Tetragonal Ti8Mn2CoRh5 from first principles

Ti8Mn2CoRh5 was derived from Ti4MnRh3 (P4/mmm) by replacing 16.7% of the Rh by Co in an ordered pattern.

The geometry is from PBEsol (VASP, 500 eV cutoff) under symmetry constraints. Single-point runs followed with r2SCAN (VASP). Values from the machine-learned potential PET-OMat-S follow a separate relaxation.

Computing times, on virtual CPUs of a shared Intel Xeon server
Method | k-points | One run
PBEsol (VASP) | 7×7×7 | 5.8 min on 16 CPUs
r2SCAN (VASP) | 7×7×7 | 17 min on 16 CPUs
PET-OMat-S | n/a | under 1 s on 1 CPU
One run is the wall time to compute the 16-atom cell from scratch, at fixed geometry with those k-points, plus any analysis of its bands, orbitals and charges, which differs between methods.

In a related crystal, the spin moment per atom still moved on a denser k-mesh. The formation energy's elemental references include antiferromagnetic fcc Mn. The spins were started parallel, and another order may lie lower.

The crystal is tetragonal (I4/mmm). Its primitive cell in extended XYZ format, in Å:
16
Lattice="-3.0068 3.0068 0 -3.0068 -3.0068 0 3.0068 0 12.1759" pbc="T T T"
Ti 0 0 1.404
Ti -3.007 0 1.404
Ti 0 0 10.772
Ti -3.007 0 10.772
Ti 0 0 4.581
Ti -3.007 0 4.581
Ti 0 0 7.595
Ti -3.007 0 7.595
Mn -1.503 -1.503 0.002
Mn -1.503 -1.503 12.174
Co -1.503 -1.503 6.088
Rh -1.503 1.503 6.088
Rh -1.503 -1.503 3.029
Rh -1.503 1.503 3.013
Rh -1.503 -1.503 9.147
Rh -1.503 1.503 9.163

Formation energy (eV/atom): PBEsol gives −0.643, PET-OMat-S gives −0.632
Spin moment per atom (μB): PBEsol gives 0.08, r2SCAN gives 0.14
Volume per atom (Å³): PBEsol gives 13.76, PET-OMat-S gives 14.30
Bulk modulus (GPa): PET-OMat-S gives 176

It has no band gap in PBEsol, and the states at the Fermi level are mainly Ti d and Rh d.

At 0 K, PET-OMat-S finds no imaginary vibration in a supercell of 64 atoms.